Relaxed structures: BaSr2InO

One point defect at a time was put into BaSr2InO: O vacancy; Sr vacancy. The perfect cell has 30 atoms. Its lattice was held, and the atoms relaxed.

BaSr2InO (P4/mmm), relaxed in PBEsol (VASP):
{"group": "P4/mmm", "cell": {"a": 5.146, "c": 5.426}, "sites": [["Ba", "1a", 0, 0, 0], ["In", "1c", 0.5, 0.5, 0], ["O", "1b", 0, 0, 0.5], ["Sr", "2e", 0, 0.5, 0.5]]}

A neutral O vacancy in BaSr2InO (P4/mmm), 30-atom cell, relaxed in r2SCAN (VASP):
{"group": "C2/m", "cell": {"a": 15.162, "b": 10.42, "c": 12.184, "beta": 111.27}, "sites": [["Ba", "4i", 0.0825, 0, 0.8303], ["Ba", "4i", 0.0879, 0.5, 0.8267], ["Ba", "4i", 0.2477, 0, 0.4958], ["In", "4e", 0.25, 0.25, 0], ["In", "8j", 0.0837, 0.2525, 0.3317], ["O", "2a", 0, 0, 0], ["O", "4i", 0.1641, 0, 0.6632], ["O", "4i", 0.1663, 0.5, 0.6659], ["Sr", "2c", 0, 0, 0.5], ["Sr", "2d", 0, 0.5, 0.5], ["Sr", "4g", 0, 0.236, 0], ["Sr", "4i", 0.1682, 0, 0.1683], ["Sr", "4i", 0.1767, 0.5, 0.1801], ["Sr", "8j", 0.1642, 0.2503, 0.6612]]}

A neutral O vacancy in BaSr2InO (P4/mmm), 30-atom cell, relaxed in PBEsol (VASP):
{"group": "C2/m", "cell": {"a": 14.957, "b": 10.293, "c": 12.011, "beta": 111.15}, "sites": [["Ba", "4i", 0.0826, 0, 0.8305], ["Ba", "4i", 0.0879, 0.5, 0.8268], ["Ba", "4i", 0.2478, 0, 0.4961], ["In", "4e", 0.25, 0.25, 0], ["In", "8j", 0.0836, 0.2525, 0.3317], ["O", "2a", 0, 0, 0], ["O", "4i", 0.1646, 0, 0.6637], ["O", "4i", 0.1662, 0.5, 0.6664], ["Sr", "2c", 0, 0, 0.5], ["Sr", "2d", 0, 0.5, 0.5], ["Sr", "4g", 0, 0.2371, 0], ["Sr", "4i", 0.1679, 0, 0.168], ["Sr", "4i", 0.1759, 0.5, 0.1788], ["Sr", "8j", 0.1645, 0.2501, 0.6615]]}

A neutral Sr vacancy in BaSr2InO (P4/mmm), 30-atom cell, relaxed in r2SCAN (VASP):
{"group": "C2/m", "cell": {"a": 15.162, "b": 10.42, "c": 12.184, "beta": 111.27}, "sites": [["Ba", "4f", 0.25, 0.25, 0.5], ["Ba", "8j", 0.0808, 0.2737, 0.8406], ["In", "4i", 0.0788, 0, 0.3297], ["In", "4i", 0.0955, 0.5, 0.3523], ["In", "4i", 0.2292, 0, 0.9865], ["O", "4g", 0, 0.2377, 0], ["O", "8j", 0.1673, 0.2524, 0.6699], ["Sr", "2a", 0, 0, 0], ["Sr", "4h", 0, 0.2669, 0.5], ["Sr", "4i", 0.1539, 0, 0.665], ["Sr", "4i", 0.1858, 0.5, 0.6797], ["Sr", "8j", 0.1605, 0.2756, 0.1598]]}

A neutral Sr vacancy in BaSr2InO (P4/mmm), 30-atom cell, relaxed in PBEsol (VASP):
{"group": "C2/m", "cell": {"a": 14.957, "b": 10.293, "c": 12.011, "beta": 111.15}, "sites": [["Ba", "4f", 0.25, 0.25, 0.5], ["Ba", "8j", 0.081, 0.2732, 0.8397], ["In", "4i", 0.0789, 0, 0.3299], ["In", "4i", 0.0951, 0.5, 0.3526], ["In", "4i", 0.2291, 0, 0.9877], ["O", "4g", 0, 0.2389, 0], ["O", "8j", 0.1675, 0.2518, 0.6703], ["Sr", "2a", 0, 0, 0], ["Sr", "4h", 0, 0.2678, 0.5], ["Sr", "4i", 0.1533, 0, 0.664], ["Sr", "4i", 0.1869, 0.5, 0.6809], ["Sr", "8j", 0.1604, 0.2773, 0.1597]]}
